Relaxed structures: SrAg2SiTe3Se

In SrAg2SiTe3Se, a fraction x of the Ag atoms was replaced by Au. Every composition used one cell of 8 atoms with 2 of these sites, and the atoms and the lattice relaxed.

SrAg2SiTe3Se (P1), relaxed in SG4 (VASP):
8
Lattice="6.673 0.06 -0.0143 -2.5873 6.0344 -0.1593 -1.5365 -3.4214 5.5413" pbc="T T T"
Te 4.025 0.137 0.904
Si 3.148 2.49 1.08
Te 0.63 2.314 1.234
Ag -0.784 4.839 1.673
Se -2.67 3.491 2.927
Sr -0.973 0.614 3.771
Te 2.369 0.142 4.459
Ag -4.001 2.668 5.205

SrAgAuSiTe3Se (P1), relaxed in PBEsol (GPAW):
8
Lattice="6.8215 -0.2248 -0.2917 -2.9022 6.1072 0.1137 -1.6621 -3.1815 5.6462" pbc="T T T"
Au 6.542 -0.176 0.029
Te 3.804 -0.184 0.63
Si 3.198 2.254 0.857
Te 0.653 2.394 1.025
Ag 1.681 -0.935 2.186
Se -2.812 3.341 3.102
Sr -1.041 0.746 3.63
Te 2.395 0.428 4.547

SrAgAuSiTe3Se (P1), relaxed in SG4 (VASP):
8
Lattice="6.8064 -0.1531 -0.2577 -2.8359 6.0356 0.0661 -1.6655 -3.2082 5.6201" pbc="T T T"
Au 6.578 -0.078 0.049
Te 3.822 -0.12 0.615
Si 3.201 2.305 0.876
Te 0.656 2.412 1.065
Ag 1.719 -1.007 2.123
Se -2.79 3.309 3.084
Sr -1.033 0.639 3.598
Te 2.394 0.41 4.515

SrAu2SiTe3Se (P1), relaxed in PBEsol (GPAW):
8
Lattice="6.7346 -0.3669 -0.4795 -2.9819 6.2462 0.4561 -1.7165 -2.9513 5.7028" pbc="T T T"
Au 3.768 5.802 -0.014
Te 3.895 -0.121 0.919
Te 0.434 2.298 1.022
Si 2.975 2.26 0.969
Au -1.162 4.943 2.427
Se -3.111 3.744 3.361
Sr -1.144 1.464 4.085
Te 2.045 0.489 4.569

SrAu2SiTe3Se (P1), relaxed in SG4 (VASP):
8
Lattice="6.6918 -0.3596 -0.4672 -2.9562 6.2105 0.4613 -1.6972 -2.9268 5.6867" pbc="T T T"
Au 3.756 5.766 -0.004
Te 3.892 -0.12 0.94
Te 0.426 2.28 1.034
Si 2.965 2.256 0.982
Au -1.15 4.902 2.413
Se -3.106 3.753 3.351
Sr -1.131 1.482 4.098
Te 2.057 0.487 4.555

SrAu2SiTe3Se (P1), relaxed in HSE06 (VASP):
8
Lattice="6.951 -0.5423 -0.7029 -3.2307 6.4385 0.6435 -1.8615 -2.8905 5.9451" pbc="T T T"
Te 3.935 -0.093 0.875
Si 2.969 2.264 0.946
Te 0.443 2.241 1.097
Au -1.284 5.057 2.568
Se -3.235 3.9 3.513
Sr -1.471 1.528 4.441
Te 1.765 0.571 4.764
Au -5.022 3.486 6.524
